Relaxed structures: Mg3Cd3S2Se4

In Mg3Cd3S2Se4, one S atom in 8 (next to 4 Mg) was replaced by Cl, As or Br. All runs used one cell of 48 atoms, in which the atoms and the lattice relaxed.

Cl substituting for S (next to 4 Mg) in Mg3Cd3S2Se4 (P3m1), 1 in 8, spin-polarized, relaxed in r2SCAN:
{"group": "P3m1", "cell": {"a": 8.504, "c": 20.469}, "sites": [["Cd", "1a", 0, 0, 0.3356], ["Cd", "1a", 0, 0, 0.9991], ["Cd", "1c", "2/3", "1/3", 0.1577], ["Cd", "3d", 0.0001, 0.5001, 0.3347], ["Cd", "3d", 0.0014, 0.5007, 0.9984], ["Cd", "3d", 0.1665, 0.333, 0.159], ["Cl", "1c", "2/3", "1/3", 0.7087], ["Mg", "1a", 0, 0, 0.6734], ["Mg", "1c", "2/3", "1/3", 0.5075], ["Mg", "1c", "2/3", "1/3", 0.8381], ["Mg", "3d", 0.0229, 0.5115, 0.6743], ["Mg", "3d", 0.1652, 0.3304, 0.828], ["Mg", "3d", 0.1665, 0.333, 0.5081], ["S", "1c", "2/3", "1/3", 0.032], ["S", "3d", 0.1655, 0.331, 0.7072], ["S", "3d", 0.1667, 0.3333, 0.0336], ["Se", "1a", 0, 0, 0.2062], ["Se", "1a", 0, 0, 0.5486], ["Se", "1a", 0, 0, 0.8655], ["Se", "1c", "2/3", "1/3", 0.3831], ["Se", "3d", 0.0019, 0.5009, 0.8634], ["Se", "3d", 0.1671, 0.3341, 0.3833], ["Se", "3d", 0.5003, 0.0006, 0.2055], ["Se", "3d", 0.5007, 0.0014, 0.5505]]}

Cl substituting for S (next to 4 Mg) in Mg3Cd3S2Se4 (P3m1), 1 in 8, spin-polarized, relaxed in PBEsol:
{"group": "P3m1", "cell": {"a": 8.471, "c": 20.273}, "sites": [["Cd", "1a", 0, 0, 0.0006], ["Cd", "1a", 0, 0, 0.335], ["Cd", "1c", "2/3", "1/3", 0.1575], ["Cd", "3d", 0.0003, 0.5001, 0.334], ["Cd", "3d", 0.0014, 0.5007, 0.9994], ["Cd", "3d", 0.1665, 0.333, 0.1589], ["Cl", "1c", "2/3", "1/3", 0.7093], ["Mg", "1a", 0, 0, 0.6738], ["Mg", "1c", "2/3", "1/3", 0.5066], ["Mg", "1c", "2/3", "1/3", 0.8392], ["Mg", "3d", 0.0218, 0.5109, 0.6753], ["Mg", "3d", 0.165, 0.33, 0.829], ["Mg", "3d", 0.1667, 0.3335, 0.5076], ["S", "1c", "2/3", "1/3", 0.0317], ["S", "3d", 0.1651, 0.3302, 0.7076], ["S", "3d", 0.1667, 0.3335, 0.0334], ["Se", "1a", 0, 0, 0.2051], ["Se", "1a", 0, 0, 0.548], ["Se", "1a", 0, 0, 0.8674], ["Se", "1c", "2/3", "1/3", 0.3809], ["Se", "3d", 0.0024, 0.5012, 0.8649], ["Se", "3d", 0.1671, 0.3342, 0.3814], ["Se", "3d", 0.5003, 0.0007, 0.2043], ["Se", "3d", 0.5008, 0.0017, 0.5502]]}

As substituting for S (next to 4 Mg) in Mg3Cd3S2Se4 (P3m1), 1 in 8, spin-polarized, relaxed in r2SCAN:
{"group": "P3m1", "cell": {"a": 8.486, "c": 20.459}, "sites": [["As", "1c", "2/3", "1/3", 0.7011], ["Cd", "1a", 0, 0, 0.3359], ["Cd", "1a", 0, 0, 0.9968], ["Cd", "1c", "2/3", "1/3", 0.1593], ["Cd", "3d", 0.0011, 0.5005, 0.9974], ["Cd", "3d", 0.1667, 0.3335, 0.1599], ["Cd", "3d", 0.5004, 0.0007, 0.3361], ["Mg", "1a", 0, 0, 0.6743], ["Mg", "1c", "2/3", "1/3", 0.5101], ["Mg", "1c", "2/3", "1/3", 0.8337], ["Mg", "3d", 0.0123, 0.5061, 0.6752], ["Mg", "3d", 0.1659, 0.3317, 0.8259], ["Mg", "3d", 0.1664, 0.3329, 0.5088], ["S", "1c", "2/3", "1/3", 0.0342], ["S", "3d", 0.1662, 0.3325, 0.707], ["S", "3d", 0.1665, 0.333, 0.035], ["Se", "1a", 0, 0, 0.2059], ["Se", "1a", 0, 0, 0.5481], ["Se", "1a", 0, 0, 0.8665], ["Se", "1c", "2/3", "1/3", 0.3832], ["Se", "3d", 0.0013, 0.5006, 0.5479], ["Se", "3d", 0.0023, 0.5012, 0.8668], ["Se", "3d", 0.1667, 0.3333, 0.3822], ["Se", "3d", 0.5002, 0.0004, 0.2059]]}

As substituting for S (next to 4 Mg) in Mg3Cd3S2Se4 (P3m1), 1 in 8, spin-polarized, relaxed in PBEsol:
{"group": "P3m1", "cell": {"a": 8.451, "c": 20.281}, "sites": [["As", "1c", "2/3", "1/3", 0.7004], ["Cd", "1a", 0, 0, 0.3354], ["Cd", "1a", 0, 0, 0.998], ["Cd", "1c", "2/3", "1/3", 0.1592], ["Cd", "3d", 0.0007, 0.5004, 0.9982], ["Cd", "3d", 0.1668, 0.3336, 0.1599], ["Cd", "3d", 0.5006, 0.0012, 0.3355], ["Mg", "1a", 0, 0, 0.675], ["Mg", "1c", "2/3", "1/3", 0.5104], ["Mg", "1c", "2/3", "1/3", 0.8325], ["Mg", "3d", 0.012, 0.506, 0.6762], ["Mg", "3d", 0.1658, 0.3316, 0.8266], ["Mg", "3d", 0.1664, 0.3327, 0.5084], ["S", "1c", "2/3", "1/3", 0.0343], ["S", "3d", 0.166, 0.332, 0.7069], ["S", "3d", 0.1666, 0.3332, 0.035], ["Se", "1a", 0, 0, 0.2052], ["Se", "1a", 0, 0, 0.5479], ["Se", "1a", 0, 0, 0.8677], ["Se", "1c", "2/3", "1/3", 0.3823], ["Se", "3d", 0.0015, 0.5008, 0.5478], ["Se", "3d", 0.0021, 0.501, 0.8676], ["Se", "3d", 0.1667, 0.3335, 0.3808], ["Se", "3d", 0.5002, 0.0005, 0.2053]]}

Br substituting for S (next to 4 Mg) in Mg3Cd3S2Se4 (P3m1), 1 in 8, relaxed in r2SCAN:
{"group": "P3m1", "cell": {"a": 8.513, "c": 20.53}, "sites": [["Br", "1c", "2/3", "1/3", 0.7095], ["Cd", "1a", 0, 0, 0.335], ["Cd", "1a", 0, 0, 0.9987], ["Cd", "1c", "2/3", "1/3", 0.1568], ["Cd", "3d", 0.0037, 0.5019, 0.9999], ["Cd", "3d", 0.1665, 0.333, 0.1595], ["Cd", "3d", 0.5003, 0.0006, 0.3341], ["Mg", "1a", 0, 0, 0.673], ["Mg", "1c", "2/3", "1/3", 0.507], ["Mg", "1c", "2/3", "1/3", 0.8479], ["Mg", "3d", 0.0295, 0.5148, 0.672], ["Mg", "3d", 0.1655, 0.331, 0.8282], ["Mg", "3d", 0.1661, 0.3322, 0.5066], ["S", "1c", "2/3", "1/3", 0.0311], ["S", "3d", 0.1658, 0.3316, 0.7072], ["S", "3d", 0.1661, 0.3322, 0.0345], ["Se", "1a", 0, 0, 0.2062], ["Se", "1a", 0, 0, 0.5484], ["Se", "1a", 0, 0, 0.8651], ["Se", "1c", "2/3", "1/3", 0.3829], ["Se", "3d", 0, 0.5, 0.5489], ["Se", "3d", 0.0049, 0.5025, 0.8654], ["Se", "3d", 0.167, 0.334, 0.3823], ["Se", "3d", 0.5007, 0.0014, 0.2053]]}

Br substituting for S (next to 4 Mg) in Mg3Cd3S2Se4 (P3m1), 1 in 8, relaxed in PBEsol:
{"group": "P3m1", "cell": {"a": 8.486, "c": 20.307}, "sites": [["Br", "1c", "2/3", "1/3", 0.711], ["Cd", "1a", 0, 0, 0.0005], ["Cd", "1a", 0, 0, 0.3346], ["Cd", "1c", "2/3", "1/3", 0.156], ["Cd", "3d", 0.0042, 0.5021, 0.001], ["Cd", "3d", 0.1665, 0.333, 0.1594], ["Cd", "3d", 0.5004, 0.0007, 0.3333], ["Mg", "1a", 0, 0, 0.6734], ["Mg", "1c", "2/3", "1/3", 0.5064], ["Mg", "1c", "2/3", "1/3", 0.8511], ["Mg", "3d", 0.0286, 0.5143, 0.6731], ["Mg", "3d", 0.1651, 0.3302, 0.8293], ["Mg", "3d", 0.1663, 0.3326, 0.506], ["S", "1c", "2/3", "1/3", 0.0298], ["S", "3d", 0.1653, 0.3306, 0.7076], ["S", "3d", 0.1661, 0.3323, 0.0341], ["Se", "1a", 0, 0, 0.2051], ["Se", "1a", 0, 0, 0.5476], ["Se", "1a", 0, 0, 0.8672], ["Se", "1c", "2/3", "1/3", 0.3807], ["Se", "3d", 0.0061, 0.503, 0.8668], ["Se", "3d", 0.1671, 0.3343, 0.3802], ["Se", "3d", 0.5001, 0.0002, 0.5485], ["Se", "3d", 0.5009, 0.0018, 0.2038]]}
